Relaxed structures from a DFT study of P on O's site in HfO2 (Pca21)

They can include metastable forms and reference structures, such as a clean host or a free molecule. Learned potentials proposed many of the starting structures, and made any amorphous part.

A periodic cell (Hf32O63P, charge -1), relaxed in r2SCAN:
96
Lattice="10.4923 0 0 5.2462 -10.0601 0 5.2462 0 -10.1175" pbc="T T T"
Hf 13.264 -6.236 -10.095
Hf 18.501 -6.194 -10.105
Hf 15.879 -3.858 -10.113
O 19.691 -9.946 -8.977
O 14.575 -9.912 -8.878
O 17.088 -5.186 -8.868
O 9.201 -4.721 -8.884
O 6.705 -0.267 -8.924
O 11.907 -0.192 -8.87
O 11.875 -5.21 -8.839
O 14.502 -4.855 -8.845
O 16.43 -7.912 -8.299
O 13.836 -7.235 -8.306
O 8.402 -7.025 -8.251
O 11.2 -2.878 -8.307
O 5.928 -2.832 -8.298
O 13.828 -2.184 -8.325
O 8.582 -2.141 -8.265
P 10.9 -8.135 -7.91
Hf 13.108 -8.985 -7.576
Hf 18.237 -8.85 -7.618
Hf 15.574 -6.202 -7.587
Hf 7.636 -3.806 -7.594
Hf 12.972 -3.841 -7.583
Hf 10.374 -1.189 -7.585
Hf 5.106 -1.074 -7.619
Hf 10.235 -5.908 -7.513
O 11.752 -0.174 -6.357
O 9.075 -9.906 -6.345
O 14.431 -9.905 -6.303
O 6.441 -5.214 -6.327
O 11.709 -5.175 -6.284
O 14.324 -4.853 -6.323
O 9.031 -4.747 -6.274
O 6.59 -0.339 -6.315
O 7.208 -7.895 -5.766
O 15.076 -7.196 -5.771
O 12.421 -2.844 -5.78
O 4.556 -2.17 -5.793
O 7.178 -2.899 -5.731
O 9.826 -2.166 -5.749
O 12.569 -7.989 -5.601
O 9.81 -7.03 -5.542
Hf 10.713 -8.831 -5.187
Hf 15.945 -8.897 -5.072
Hf 5.416 -3.841 -5.055
Hf 8.056 -1.193 -5.054
Hf 13.31 -1.168 -5.077
Hf 8.027 -6.19 -5.021
Hf 13.304 -6.213 -5.032
Hf 10.677 -3.834 -5.001
O 14.528 -9.866 -3.817
O 9.293 -9.836 -3.842
O 6.647 -5.216 -3.775
O 11.924 -5.213 -3.777
O 9.28 -4.812 -3.753
O 14.537 -4.842 -3.791
O 6.647 -0.191 -3.814
O 11.909 -0.191 -3.834
O 5.947 -7.909 -3.24
O 11.187 -7.891 -3.236
O 8.525 -7.163 -3.17
O 13.83 -7.183 -3.214
O 5.95 -2.856 -3.237
O 11.218 -2.856 -3.23
O 3.336 -2.163 -3.248
O 8.571 -2.18 -3.234
Hf 7.718 -8.903 -2.555
Hf 12.922 -8.881 -2.576
Hf 10.312 -1.173 -2.558
Hf 5.084 -1.139 -2.576
Hf 5.074 -6.213 -2.519
Hf 10.308 -6.219 -2.527
Hf 7.695 -3.868 -2.516
Hf 12.958 -3.858 -2.512
O 9.095 -9.868 -1.288
O 14.314 -9.892 -1.333
O 6.448 -5.244 -1.253
O 11.683 -5.215 -1.267
O 3.838 -4.852 -1.271
O 1.245 -0.245 -1.333
O 6.461 -0.195 -1.286
O 9.057 -4.855 -1.238
O 7.146 -7.917 -0.726
O 12.41 -7.894 -0.718
O 4.516 -7.212 -0.717
O 9.781 -7.206 -0.7
O 1.928 -2.889 -0.694
O 7.162 -2.893 -0.713
O 4.561 -2.177 -0.743
O 9.788 -2.17 -0.745
Hf 5.39 -8.941 -0.127
Hf 10.681 -8.893 -0.009
Hf 5.418 -3.856 -0.02
Hf 2.818 -1.196 -0.025
Hf 8.024 -1.182 -0.028

A periodic cell (Hf32O63P, charge +1), relaxed in r2SCAN:
96
Lattice="10.4923 0 0 5.2462 -10.0601 0 5.2462 0 -10.1175" pbc="T T T"
Hf 13.276 -6.219 -10.112
Hf 18.49 -6.188 -10.116
O 17.075 -5.207 -8.878
O 9.201 -4.723 -8.882
O 6.712 -0.291 -8.931
O 12.079 -0.091 -8.886
O 14.63 -9.943 -8.849
O 11.841 -5.233 -8.836
O 14.468 -4.832 -8.848
O 9.566 -9.394 -8.663
O 11.247 -2.826 -8.379
O 16.389 -7.887 -8.279
O 13.724 -7.259 -8.307
O 5.92 -2.871 -8.291
O 8.582 -2.158 -8.256
O 13.859 -2.047 -8.341
O 8.414 -7.01 -8.215
P 10.732 -8.272 -7.985
Hf 13.081 -9.061 -7.587
Hf 15.526 -6.193 -7.577
Hf 7.631 -3.827 -7.594
Hf 12.955 -3.817 -7.597
Hf 18.144 -8.785 -7.523
Hf 10.19 -5.923 -7.518
Hf 5.146 -1.178 -7.544
Hf 10.369 -1.22 -7.54
O 11.704 -0.145 -6.35
O 9.077 -9.884 -6.325
O 14.38 -9.91 -6.272
O 6.422 -5.227 -6.339
O 11.693 -5.152 -6.323
O 9.033 -4.752 -6.289
O 14.293 -4.846 -6.329
O 6.574 -0.338 -6.288
O 12.474 -7.925 -5.783
O 15.044 -7.198 -5.767
O 12.4 -2.81 -5.832
O 4.551 -2.186 -5.804
O 7.157 -7.885 -5.702
O 7.168 -2.906 -5.739
O 9.813 -2.173 -5.746
O 9.788 -7.056 -5.597
Hf 10.702 -8.843 -5.148
Hf 13.278 -6.221 -5.056
Hf 5.407 -3.866 -5.051
Hf 13.298 -1.158 -5.073
Hf 15.897 -8.896 -5.024
Hf 8.027 -6.186 -5.02
Hf 10.677 -3.845 -5.007
Hf 8.044 -1.219 -5.019
O 9.302 -9.851 -3.829
O 14.525 -9.89 -3.753
O 6.628 -5.241 -3.788
O 11.915 -5.212 -3.799
O 9.273 -4.822 -3.773
O 14.52 -4.849 -3.799
O 6.658 -0.179 -3.801
O 11.91 -0.197 -3.846
O 11.211 -7.887 -3.264
O 13.826 -7.22 -3.264
O 5.962 -2.865 -3.256
O 3.339 -2.171 -3.272
O 5.933 -7.947 -3.171
O 8.546 -7.169 -3.193
O 11.223 -2.864 -3.24
O 8.577 -2.196 -3.21
Hf 7.762 -8.921 -2.59
Hf 5.088 -1.16 -2.57
Hf 12.929 -8.892 -2.533
Hf 5.06 -6.216 -2.539
Hf 10.319 -6.224 -2.531
Hf 7.695 -3.902 -2.546
Hf 12.967 -3.864 -2.527
Hf 10.324 -1.211 -2.54
O 1.287 -0.261 -1.365
O 9.11 -9.87 -1.273
O 6.458 -5.248 -1.267
O 11.702 -5.225 -1.284
O 3.839 -4.864 -1.275
O 9.077 -4.844 -1.253
O 6.461 -0.215 -1.275
O 14.328 -9.9 -1.208
O 7.198 -7.907 -0.757
O 4.562 -2.204 -0.764
O 12.407 -7.882 -0.727
O 4.514 -7.21 -0.737
O 9.797 -7.195 -0.69
O 1.928 -2.896 -0.697
O 7.16 -2.9 -0.744
O 9.798 -2.165 -0.708
Hf 5.497 -8.902 -0.278
Hf 7.988 -1.26 -0.06
Hf 10.696 -8.89 0
Hf 5.403 -3.885 -0.04
Hf 10.65 -3.884 -0.016
Hf 2.848 -1.223 -0.026

A periodic cell (Hf32O63P, charge +3), relaxed in r2SCAN:
96
Lattice="10.4923 0 0 5.2462 -10.0601 0 5.2462 0 -10.1175" pbc="T T T"
Hf 15.869 -3.897 -10.103
O 6.566 -0.288 -8.988
O 14.65 -9.97 -8.931
O 11.827 -5.212 -8.894
O 9.147 -4.636 -8.883
O 11.963 -0.162 -8.859
O 19.798 -9.806 -8.849
O 17.118 -5.232 -8.837
O 14.471 -4.977 -8.843
O 16.39 -7.87 -8.317
O 8.663 -7.15 -8.319
O 5.875 -2.896 -8.281
O 11.169 -2.889 -8.337
O 13.798 -2.18 -8.328
O 13.451 -7.329 -8.187
O 8.466 -1.973 -8.162
Hf 13.124 -9.533 -7.678
Hf 18.196 -8.846 -7.588
Hf 12.924 -3.859 -7.584
Hf 7.608 -3.762 -7.586
Hf 5.014 -1.187 -7.596
P 11.937 -7.499 -7.531
Hf 15.613 -6.176 -7.518
Hf 10.106 -5.863 -7.535
Hf 10.443 -1.226 -7.542
O 9.089 -9.853 -6.338
O 6.429 -5.187 -6.325
O 11.672 -5.122 -6.291
O 9.003 -4.758 -6.269
O 14.308 -4.822 -6.318
O 6.493 -0.263 -6.349
O 11.747 -0.151 -6.337
O 14.433 -9.935 -6.248
O 12.376 -7.814 -5.971
O 7.143 -7.847 -5.797
O 9.781 -7.187 -5.801
O 15.006 -7.196 -5.768
O 12.395 -2.804 -5.824
O 4.527 -2.154 -5.778
O 7.146 -2.862 -5.733
O 9.816 -2.185 -5.746
Hf 10.597 -8.916 -5.055
Hf 13.281 -1.167 -5.059
Hf 15.922 -8.879 -5.038
Hf 8.029 -6.211 -5.008
Hf 13.334 -6.115 -4.995
Hf 5.411 -3.822 -5.036
Hf 10.678 -3.823 -4.982
Hf 8.069 -1.23 -5
O 9.28 -9.862 -3.808
O 14.526 -9.875 -3.774
O 6.652 -5.224 -3.797
O 11.935 -5.202 -3.761
O 9.305 -4.867 -3.772
O 14.534 -4.84 -3.786
O 6.652 -0.172 -3.832
O 11.91 -0.177 -3.819
O 11.223 -7.869 -3.334
O 13.835 -7.218 -3.285
O 5.962 -7.905 -3.219
O 8.578 -7.209 -3.226
O 5.963 -2.86 -3.236
O 11.234 -2.856 -3.224
O 3.333 -2.168 -3.242
O 8.595 -2.2 -3.242
Hf 12.942 -8.892 -2.557
Hf 7.707 -8.9 -2.527
Hf 5.076 -6.232 -2.52
Hf 10.341 -6.217 -2.518
Hf 7.701 -3.877 -2.54
Hf 12.962 -3.852 -2.495
Hf 5.085 -1.172 -2.546
Hf 10.327 -1.196 -2.548
O 9.092 -9.88 -1.292
O 14.338 -9.886 -1.283
O 6.485 -5.251 -1.292
O 11.693 -5.23 -1.25
O 3.851 -4.883 -1.272
O 9.082 -4.835 -1.265
O 1.235 -0.232 -1.336
O 6.478 -0.201 -1.291
O 12.401 -7.87 -0.76
O 4.541 -7.228 -0.697
O 9.733 -7.22 -0.695
O 1.914 -2.913 -0.672
O 7.155 -2.872 -0.729
O 4.526 -2.198 -0.748
O 9.795 -2.173 -0.711
O 7.112 -7.933 -0.635
Hf 5.356 -9.007 -0.144
Hf 7.995 -6.181 -0.079
Hf 5.422 -3.867 -0.052
Hf 2.813 -1.235 -0.092
Hf 10.703 -8.887 -0.034
Hf 13.263 -6.188 -0.007
Hf 8.033 -1.197 -0.014

A periodic cell (Hf32O63P, atomic moments summing to 0.6 μB), relaxed in r2SCAN:
96
Lattice="10.4923 0 0 5.2462 -10.0601 0 5.2462 0 -10.1175" pbc="T T T"
Hf 13.262 -6.238 -10.096
Hf 18.51 -6.204 -10.106
O 14.579 -9.92 -8.867
O 19.755 -9.869 -8.925
O 17.093 -5.22 -8.857
O 9.182 -4.707 -8.885
O 6.69 -0.264 -8.92
O 11.918 -0.195 -8.867
O 11.864 -5.209 -8.831
O 14.492 -4.866 -8.839
O 16.416 -7.906 -8.298
O 13.762 -7.261 -8.29
O 5.912 -2.857 -8.301
O 11.19 -2.89 -8.297
O 13.821 -2.16 -8.315
O 8.482 -7.085 -8.24
O 8.565 -2.137 -8.248
P 10.913 -8.038 -7.998
Hf 13.102 -9.06 -7.565
Hf 18.182 -8.861 -7.601
Hf 15.551 -6.211 -7.573
Hf 7.613 -3.809 -7.591
Hf 12.969 -3.836 -7.572
Hf 10.37 -1.205 -7.573
Hf 5.098 -1.123 -7.612
Hf 10.212 -5.826 -7.5
O 9.107 -9.859 -6.359
O 11.746 -0.173 -6.35
O 14.421 -9.912 -6.294
O 6.423 -5.216 -6.325
O 11.699 -5.154 -6.278
O 14.309 -4.853 -6.316
O 9.007 -4.729 -6.258
O 6.567 -0.315 -6.325
O 7.188 -7.894 -5.761
O 15.065 -7.199 -5.762
O 12.418 -2.828 -5.775
O 4.551 -2.167 -5.8
O 12.542 -7.974 -5.659
O 7.157 -2.885 -5.737
O 9.822 -2.161 -5.735
O 9.799 -7.045 -5.583
Hf 10.714 -8.821 -5.161
Hf 15.935 -8.895 -5.053
Hf 13.321 -1.153 -5.079
Hf 8.023 -6.197 -5.019
Hf 13.295 -6.22 -5.031
Hf 5.408 -3.847 -5.047
Hf 10.678 -3.821 -4.977
Hf 8.045 -1.201 -5.042
O 14.524 -9.875 -3.806
O 9.299 -9.839 -3.839
O 6.645 -5.218 -3.775
O 11.924 -5.214 -3.772
O 9.28 -4.821 -3.75
O 14.532 -4.845 -3.788
O 6.649 -0.189 -3.813
O 11.911 -0.196 -3.835
O 3.339 -2.164 -3.255
O 5.948 -7.919 -3.226
O 11.191 -7.888 -3.245
O 8.534 -7.169 -3.18
O 13.828 -7.196 -3.23
O 5.955 -2.859 -3.234
O 11.223 -2.865 -3.212
O 8.576 -2.189 -3.236
Hf 7.732 -8.91 -2.564
Hf 12.922 -8.886 -2.566
Hf 10.314 -1.187 -2.558
Hf 5.088 -1.147 -2.569
Hf 5.072 -6.214 -2.524
Hf 10.311 -6.217 -2.522
Hf 7.698 -3.875 -2.513
Hf 12.97 -3.863 -2.509
O 9.098 -9.873 -1.282
O 14.319 -9.904 -1.324
O 6.456 -5.242 -1.251
O 11.697 -5.23 -1.262
O 3.843 -4.863 -1.264
O 1.26 -0.262 -1.343
O 6.465 -0.199 -1.282
O 9.066 -4.853 -1.234
O 7.147 -7.923 -0.732
O 12.407 -7.899 -0.714
O 4.507 -7.227 -0.745
O 9.775 -7.208 -0.693
O 1.933 -2.902 -0.682
O 7.166 -2.876 -0.705
O 4.555 -2.181 -0.741
O 9.796 -2.173 -0.727
Hf 5.405 -8.956 -0.189
Hf 10.676 -8.899 -0.012
Hf 5.421 -3.854 -0.026
Hf 10.638 -3.88 0
Hf 2.818 -1.207 -0.02
Hf 8.04 -1.181 -0.014

A periodic cell (Hf32O63P, charge +2, atomic moments summing to 0.8 μB), relaxed in r2SCAN:
96
Lattice="10.4923 0 0 5.2462 -10.0601 0 5.2462 0 -10.1175" pbc="T T T"
O 19.783 -9.8 -8.867
O 9.219 -4.832 -8.868
O 11.896 -0.24 -8.856
O 6.668 -0.075 -8.897
O 14.569 -9.888 -8.839
O 17.16 -5.26 -8.846
O 11.901 -5.232 -8.81
O 14.53 -4.851 -8.845
O 16.495 -7.87 -8.312
O 13.746 -7.246 -8.312
O 11.174 -2.927 -8.271
O 5.938 -2.842 -8.321
O 8.556 -2.146 -8.279
O 13.826 -2.127 -8.327
O 8.837 -7.366 -8.17
P 10.345 -8.197 -8.12
Hf 15.553 -6.2 -7.573
Hf 7.64 -3.826 -7.596
Hf 13 -3.812 -7.571
Hf 5.093 -1.167 -7.565
Hf 10.324 -1.225 -7.577
Hf 13.064 -8.986 -7.526
Hf 18.052 -8.984 -7.516
Hf 10.342 -5.815 -7.441
O 9.042 -9.904 -6.309
O 14.353 -9.896 -6.31
O 6.45 -5.223 -6.333
O 14.332 -4.85 -6.32
O 9.063 -4.73 -6.295
O 6.519 -0.258 -6.317
O 11.667 -0.176 -6.324
O 11.755 -5.113 -6.246
O 7.165 -7.885 -5.754
O 12.433 -7.885 -5.818
O 15.032 -7.216 -5.791
O 7.16 -2.877 -5.773
O 12.419 -2.808 -5.785
O 4.553 -2.186 -5.805
O 9.826 -7.038 -5.65
O 9.805 -2.146 -5.733
Hf 10.672 -8.837 -5.135
Hf 15.901 -8.878 -5.012
Hf 8.042 -6.192 -5.026
Hf 13.297 -6.2 -5.033
Hf 5.426 -3.856 -5.046
Hf 10.684 -3.787 -4.963
Hf 8.025 -1.2 -5.035
Hf 13.309 -1.18 -5.025
O 14.518 -9.878 -3.807
O 9.311 -9.846 -3.808
O 6.658 -5.225 -3.782
O 11.928 -5.201 -3.765
O 9.284 -4.82 -3.771
O 14.538 -4.838 -3.794
O 6.653 -0.171 -3.809
O 11.914 -0.182 -3.828
O 11.215 -7.871 -3.281
O 13.843 -7.206 -3.271
O 5.947 -7.929 -3.191
O 8.567 -7.182 -3.226
O 5.971 -2.852 -3.246
O 11.238 -2.85 -3.214
O 3.359 -2.162 -3.242
O 8.586 -2.191 -3.24
Hf 7.763 -8.909 -2.57
Hf 12.926 -8.877 -2.558
Hf 10.314 -1.189 -2.563
Hf 5.09 -6.197 -2.539
Hf 10.327 -6.207 -2.538
Hf 7.705 -3.876 -2.522
Hf 12.978 -3.846 -2.513
Hf 5.105 -1.153 -2.543
O 9.111 -9.862 -1.262
O 14.333 -9.903 -1.317
O 11.729 -5.236 -1.261
O 3.853 -4.84 -1.274
O 9.093 -4.84 -1.252
O 1.296 -0.291 -1.347
O 6.477 -0.185 -1.272
O 6.463 -5.225 -1.246
O 7.157 -7.894 -0.752
O 4.497 -7.199 -0.773
O 12.42 -7.889 -0.715
O 9.789 -7.204 -0.712
O 1.945 -2.895 -0.675
O 7.162 -2.866 -0.703
O 4.552 -2.17 -0.713
O 9.798 -2.169 -0.723
Hf 5.435 -8.929 -0.317
Hf 13.263 -6.162 -0.074
Hf 10.673 -8.894 -0.011
Hf 8.046 -6.214 0
Hf 5.422 -3.852 -0.011
Hf 10.663 -3.861 -0.011
Hf 2.815 -1.177 -0.006
Hf 8.036 -1.199 -0.035

A periodic cell (Hf32O63P, charge +5), relaxed in r2SCAN:
96
Lattice="10.4923 0 0 5.2462 -10.0601 0 5.2462 0 -10.1175" pbc="T T T"
O 11.858 -5.267 -8.862
O 17.157 -5.233 -8.855
O 9.239 -4.833 -8.875
O 14.524 -4.761 -8.881
O 14.538 -9.858 -8.784
O 12.026 -0.151 -8.847
O 9.863 -9.82 -8.663
O 6 -2.861 -8.455
O 11.438 -7.971 -8.441
O 13.915 -7.088 -8.424
O 11.218 -2.861 -8.356
O 8.597 -2.168 -8.379
O 16.461 -7.849 -8.344
O 8.706 -7.321 -8.305
O 13.849 -2.177 -8.302
Hf 15.596 -6.114 -7.65
Hf 10.253 -6.059 -7.576
Hf 12.908 -3.901 -7.595
Hf 7.691 -3.821 -7.637
P 10.657 -8.997 -7.5
Hf 18.042 -8.836 -7.464
Hf 10.325 -1.245 -7.528
Hf 13.478 -8.619 -7.283
Hf 5.02 -1.615 -7.317
O 6.558 -0.066 -7.297
O 9.056 -4.779 -6.372
O 3.684 -0.043 -6.354
O 6.471 -5.178 -6.316
O 11.704 -5.224 -6.339
O 14.333 -4.922 -6.333
O 11.598 -0.163 -6.249
O 14.319 -10.018 -6.144
O 14.858 -7.452 -6.046
O 6.925 -2.621 -6.007
O 12.31 -7.902 -5.754
O 12.333 -2.861 -5.839
O 9.715 -2.287 -5.808
O 7.072 -7.852 -5.733
O 9.754 -6.997 -5.749
O 4.39 -2.335 -5.614
Hf 8.019 -6.157 -5.074
Hf 13.251 -6.207 -5.04
Hf 5.418 -3.947 -4.996
Hf 10.666 -3.893 -5.038
Hf 13.17 -1.237 -4.985
Hf 15.869 -8.918 -4.915
Hf 8.086 -1.318 -4.909
Hf 10.447 -8.616 -4.826
O 6.604 -0.133 -4.035
O 9.242 -9.923 -3.798
O 6.642 -5.258 -3.776
O 11.895 -5.247 -3.801
O 9.231 -4.856 -3.8
O 14.51 -4.879 -3.805
O 14.541 -9.953 -3.658
O 11.893 -0.2 -3.685
O 8.736 -7.361 -3.426
O 13.911 -7.292 -3.372
O 11.222 -2.867 -3.276
O 6.049 -2.841 -3.332
O 5.988 -7.91 -3.175
O 11.282 -7.856 -3.167
O 3.341 -2.191 -3.19
O 8.631 -2.225 -3.197
Hf 5.107 -1.185 -2.61
Hf 7.771 -8.9 -2.512
Hf 12.979 -8.927 -2.54
Hf 5.075 -6.196 -2.539
Hf 10.33 -6.174 -2.508
Hf 7.701 -3.904 -2.509
Hf 12.961 -3.875 -2.525
Hf 10.384 -1.238 -2.427
O 6.516 -0.238 -1.35
O 9.168 -9.877 -1.262
O 11.734 -5.251 -1.272
O 6.468 -5.218 -1.279
O 3.841 -4.856 -1.275
O 9.111 -4.857 -1.292
O 14.36 -9.861 -1.139
O 1.295 -0.236 -1.069
O 7.176 -7.84 -0.799
O 4.511 -7.157 -0.783
O 9.79 -7.224 -0.77
O 1.933 -2.867 -0.759
O 4.588 -2.201 -0.786
O 12.441 -7.914 -0.739
O 7.162 -2.892 -0.729
O 9.768 -2.201 -0.708
Hf 5.432 -8.774 -0.243
Hf 10.681 -3.874 -0.058
Hf 2.976 -1.277 -0.067
Hf 10.716 -8.89 -0.028
Hf 8.071 -6.179 -0.035
Hf 13.258 -6.22 -0.013
Hf 5.421 -3.903 -0.017
Hf 8.012 -1.268 -0.011

A periodic cell (Hf32O63P, charge +4, atomic moments summing to 0.7 μB), relaxed in r2SCAN:
96
Lattice="10.4923 0 0 5.2462 -10.0601 0 5.2462 0 -10.1175" pbc="T T T"
Hf 15.865 -3.89 -10.103
O 6.559 -0.192 -8.969
O 14.644 -9.954 -8.914
O 19.792 -9.799 -8.855
O 11.807 -5.293 -8.876
O 9.127 -4.625 -8.881
O 11.954 -0.178 -8.856
O 17.116 -5.218 -8.832
O 14.461 -5 -8.84
O 16.393 -7.867 -8.321
O 8.644 -7.154 -8.331
O 5.875 -2.872 -8.292
O 11.164 -2.928 -8.323
O 13.795 -2.186 -8.33
O 13.469 -7.343 -8.171
O 8.436 -1.918 -8.141
Hf 13.143 -9.522 -7.656
Hf 18.184 -8.861 -7.589
Hf 10.041 -5.882 -7.555
Hf 12.942 -3.872 -7.592
Hf 7.599 -3.74 -7.584
Hf 5.002 -1.176 -7.593
Hf 15.649 -6.162 -7.507
Hf 10.454 -1.243 -7.542
P 12.04 -7.349 -7.43
O 6.481 -0.222 -6.357
O 9.073 -9.861 -6.336
O 6.456 -5.172 -6.318
O 11.716 -5.219 -6.313
O 9.015 -4.755 -6.279
O 14.337 -4.813 -6.313
O 11.74 -0.163 -6.332
O 14.431 -9.949 -6.248
O 12.44 -7.829 -5.962
O 7.149 -7.845 -5.801
O 9.797 -7.195 -5.829
O 15.026 -7.192 -5.765
O 12.403 -2.847 -5.831
O 4.531 -2.146 -5.776
O 7.145 -2.847 -5.737
O 9.823 -2.199 -5.746
Hf 13.275 -1.183 -5.057
Hf 10.579 -8.929 -5.039
Hf 15.936 -8.877 -5.026
Hf 8.033 -6.211 -4.999
Hf 5.421 -3.81 -5.031
Hf 10.693 -3.842 -4.989
Hf 8.074 -1.236 -4.981
Hf 13.387 -6.091 -4.95
O 9.276 -9.871 -3.803
O 14.529 -9.874 -3.781
O 6.663 -5.223 -3.792
O 11.948 -5.196 -3.761
O 9.315 -4.87 -3.779
O 14.553 -4.832 -3.772
O 6.647 -0.175 -3.835
O 11.916 -0.178 -3.815
O 11.231 -7.864 -3.349
O 13.851 -7.216 -3.269
O 5.969 -7.905 -3.213
O 8.589 -7.217 -3.236
O 5.966 -2.858 -3.229
O 11.232 -2.855 -3.243
O 3.332 -2.171 -3.242
O 8.596 -2.197 -3.237
Hf 12.939 -8.896 -2.564
Hf 10.329 -1.195 -2.551
Hf 7.709 -8.901 -2.522
Hf 5.089 -6.233 -2.506
Hf 10.347 -6.217 -2.521
Hf 7.703 -3.873 -2.537
Hf 12.96 -3.841 -2.482
Hf 5.083 -1.177 -2.538
O 9.091 -9.88 -1.284
O 14.329 -9.887 -1.294
O 6.486 -5.243 -1.284
O 3.849 -4.878 -1.267
O 9.084 -4.833 -1.272
O 1.236 -0.237 -1.33
O 6.476 -0.201 -1.291
O 11.687 -5.222 -1.249
O 12.393 -7.868 -0.773
O 4.535 -7.214 -0.688
O 9.729 -7.225 -0.705
O 1.905 -2.901 -0.669
O 7.149 -2.878 -0.715
O 4.511 -2.197 -0.732
O 9.791 -2.172 -0.715
O 7.107 -7.928 -0.639
Hf 5.331 -9.002 -0.177
Hf 8 -6.18 -0.109
Hf 5.413 -3.864 -0.052
Hf 2.799 -1.216 -0.088
Hf 10.705 -8.888 -0.035
Hf 13.242 -6.181 -0.023
Hf 8.03 -1.197 -0.021

A periodic cell (Hf32O63P, charge +7), relaxed in r2SCAN:
96
Lattice="10.4923 0 0 5.2462 -10.0601 0 5.2462 0 -10.1175" pbc="T T T"
Hf 10.664 -3.863 -10.099
Hf 13.298 -1.249 -10.074
O 11.913 -5.234 -8.857
O 9.273 -5.005 -8.856
O 14.556 -4.792 -8.866
O 14.397 -9.876 -8.816
O 17.221 -5.255 -8.812
O 11.835 -0.235 -8.831
O 4.972 -0.008 -8.762
O 16.411 -7.78 -8.458
O 8.587 -2.265 -8.488
O 8.902 -8.016 -8.429
O 13.835 -7.113 -8.386
O 6.044 -2.88 -8.438
O 11.292 -7.97 -8.296
O 11.175 -2.886 -8.331
O 13.887 -2.17 -8.297
Hf 10.452 -6.072 -7.612
Hf 15.555 -6.116 -7.618
Hf 7.721 -3.862 -7.581
Hf 12.936 -3.826 -7.605
Hf 10.194 -1.252 -7.555
P 10.047 -8.9 -7.522
Hf 17.713 -8.916 -7.44
Hf 5.133 -1.553 -7.3
Hf 13.233 -8.595 -7.207
O 8.928 -9.887 -6.776
O 11.277 -9.745 -6.65
O 9.877 -7.688 -6.33
O 11.687 -5.216 -6.308
O 6.428 -5.097 -6.286
O 9.06 -5.102 -6.344
O 14.324 -4.862 -6.308
O 11.443 -0.148 -6.181
O 8.86 -0.025 -6.186
O 14.812 -7.461 -6.073
O 6.836 -2.509 -6.077
O 12.285 -2.837 -5.913
O 9.533 -2.454 -5.934
O 17.467 -7.76 -5.804
O 12.338 -7.762 -5.596
O 4.315 -2.221 -5.618
Hf 10.659 -3.876 -5.053
Hf 7.923 -6.168 -5.01
Hf 13.321 -6.141 -4.986
Hf 5.396 -3.84 -4.997
Hf 8.061 -1.358 -4.85
Hf 15.804 -8.819 -4.828
Hf 13.052 -1.398 -4.758
Hf 10.647 -8.69 -4.678
O 9.296 -10.008 -3.909
O 6.704 -0.084 -3.895
O 6.687 -5.163 -3.775
O 11.916 -5.186 -3.771
O 9.276 -4.883 -3.793
O 14.564 -4.838 -3.761
O 8.949 -7.432 -3.673
O 14.593 -9.979 -3.639
O 11.942 -0.063 -3.636
O 11.44 -2.632 -3.527
O 14.061 -7.328 -3.412
O 6.202 -2.718 -3.421
O 6.161 -7.739 -3.268
O 8.801 -2.293 -3.224
O 11.391 -7.813 -3.065
O 3.444 -2.239 -3.137
Hf 5.177 -1.168 -2.586
Hf 13.067 -8.901 -2.45
Hf 7.837 -8.834 -2.518
Hf 5.129 -6.153 -2.5
Hf 10.357 -6.156 -2.49
Hf 7.755 -3.862 -2.466
Hf 12.986 -3.882 -2.49
Hf 10.446 -1.203 -2.383
O 9.199 -9.878 -1.328
O 6.484 -5.168 -1.257
O 9.142 -4.855 -1.275
O 6.551 -0.217 -1.308
O 11.754 -5.241 -1.245
O 3.839 -4.828 -1.247
O 14.404 -9.862 -1.11
O 1.339 -0.174 -1.085
O 9.721 -7.265 -0.862
O 12.353 -2.809 -0.853
O 7.159 -7.8 -0.813
O 4.496 -7.162 -0.812
O 4.605 -2.189 -0.797
O 12.436 -7.91 -0.696
O 7.174 -2.851 -0.712
O 9.764 -2.221 -0.732
Hf 5.457 -8.766 -0.173
Hf 10.675 -8.91 -0.058
Hf 13.24 -6.194 -0.067
Hf 2.966 -1.254 -0.115
Hf 8.087 -6.175 -0.013
Hf 10.692 -3.852 -0.007
